Hexagonal NbTaIr6 from first principles

NbTaIr6 was built from NbWCo6 (P-6m2; itself made from WCo3 by substitution) by replacing Co by Ir, then replacing W by Ta.

The geometry is from r2SCAN (VASP, 450 eV cutoff) under symmetry constraints. Values from the machine-learned potential PET-OMAD-S and LAK (VASP) follow a separate relaxation.

Computing times, on virtual CPUs of a shared Intel Xeon server
Method | k-points | One run
r2SCAN (VASP) | 8×8×9 | not given
r2SCAN (GPAW) | 8×8×9 | 1.7 min on 8 CPUs
LAK (VASP) | 8×8×9 | not given
PET-OMAD-S | n/a | under 1 s on 1 CPU
One run is the wall time to compute the 8-atom cell from scratch, at fixed geometry with those k-points, plus any analysis of its bands, orbitals and charges, which differs between methods.

The density of states is a broadened average over interpolated bands, and can be 20% or more from the value at the Fermi level itself.

data_NbTaIr6
_symmetry_space_group_name_H-M 'P-6m2'
_symmetry_Int_Tables_number 187
_cell_length_a 5.549
_cell_length_b 5.549
_cell_length_c 4.463
_cell_angle_alpha 90
_cell_angle_beta 90
_cell_angle_gamma 120
loop_
_atom_site_label
_atom_site_fract_x
_atom_site_fract_y
_atom_site_fract_z
Ir1 0.5028 0.0055 0
Ir2 0.338 0.169 0.5
Nb1 0 0 0
Ta1 0.3333 0.6667 0.5

Formation energy (eV/atom): r2SCAN gives −0.711, PET-OMAD-S gives −0.659, LAK gives −0.721
Volume per atom (Å³): r2SCAN gives 14.88, PET-OMAD-S gives 14.59, LAK gives 15.27
Bulk modulus (GPa): PET-OMAD-S gives 328
Density of states at E_F (states/eV per atom): r2SCAN gives 0.35, LAK gives 0.35

It has no band gap in r2SCAN, and the states at the Fermi level are mainly Ir d.

At 0 K, PET-OMAD-S finds no imaginary vibration in a supercell of 64 atoms.